Relaxed structures: Si2GeSn

In Si2GeSn, one Sn atom in 8 (site 2 of 2) was replaced by Sb or Bi. All runs used one cell of 32 atoms, in which the atoms and the lattice relaxed.

Si2GeSn (P3m1), relaxed in PBE (GPAW):
{"group": "P3m1", "cell": {"a": 4.121, "c": 13.546}, "sites": [["Ge", "1a", 0, 0, 0.9094], ["Ge", "1b", "1/3", "2/3", 0.1445], ["Si", "1a", 0, 0, 0.0887], ["Si", "1b", "1/3", "2/3", 0.3254], ["Si", "1c", "2/3", "1/3", 0.6771], ["Si", "1c", "2/3", "1/3", 0.8529], ["Sn", "1a", 0, 0, 0.3961], ["Sn", "1a", 0, 0, 0.6058]]}

Sb substituting for Sn (site 2 of 2) in Si2GeSn (P3m1), 1 in 8, relaxed in PBE (GPAW):
{"group": "P3m1", "cell": {"a": 8.252, "c": 13.548}, "sites": [["Ge", "1a", 0, 0, 0.9092], ["Ge", "1c", "2/3", "1/3", 0.1431], ["Ge", "3d", 0.0003, 0.5001, 0.9091], ["Ge", "3d", 0.1666, 0.3332, 0.1437], ["Sb", "1a", 0, 0, 0.6073], ["Si", "1a", 0, 0, 0.0892], ["Si", "1b", "1/3", "2/3", 0.6792], ["Si", "1b", "1/3", "2/3", 0.8545], ["Si", "1c", "2/3", "1/3", 0.3241], ["Si", "3d", 0.1683, 0.3365, 0.3247], ["Si", "3d", 0.3335, 0.1668, 0.8547], ["Si", "3d", 0.3389, 0.1695, 0.6795], ["Si", "3d", 0.5, 0.0001, 0.0888], ["Sn", "1a", 0, 0, 0.39], ["Sn", "3d", 0.0032, 0.5016, 0.6052], ["Sn", "3d", 0.5007, 0.0013, 0.3954]]}

Bi substituting for Sn (site 2 of 2) in Si2GeSn (P3m1), 1 in 8, relaxed in PBE (GPAW):
{"group": "P3m1", "cell": {"a": 8.267, "c": 13.603}, "sites": [["Bi", "1a", 0, 0, 0.605], ["Ge", "1a", 0, 0, 0.9092], ["Ge", "1c", "2/3", "1/3", 0.1435], ["Ge", "3d", 0.0002, 0.5001, 0.9099], ["Ge", "3d", 0.167, 0.3341, 0.1434], ["Si", "1a", 0, 0, 0.0891], ["Si", "1b", "1/3", "2/3", 0.6792], ["Si", "1b", "1/3", "2/3", 0.8546], ["Si", "1c", "2/3", "1/3", 0.3243], ["Si", "3d", 0.0001, 0.5001, 0.0887], ["Si", "3d", 0.169, 0.3381, 0.3237], ["Si", "3d", 0.335, 0.1675, 0.8553], ["Si", "3d", 0.3458, 0.1729, 0.6813], ["Sn", "1a", 0, 0, 0.3844], ["Sn", "3d", 0.0027, 0.5014, 0.6056], ["Sn", "3d", 0.5007, 0.0013, 0.3957]]}
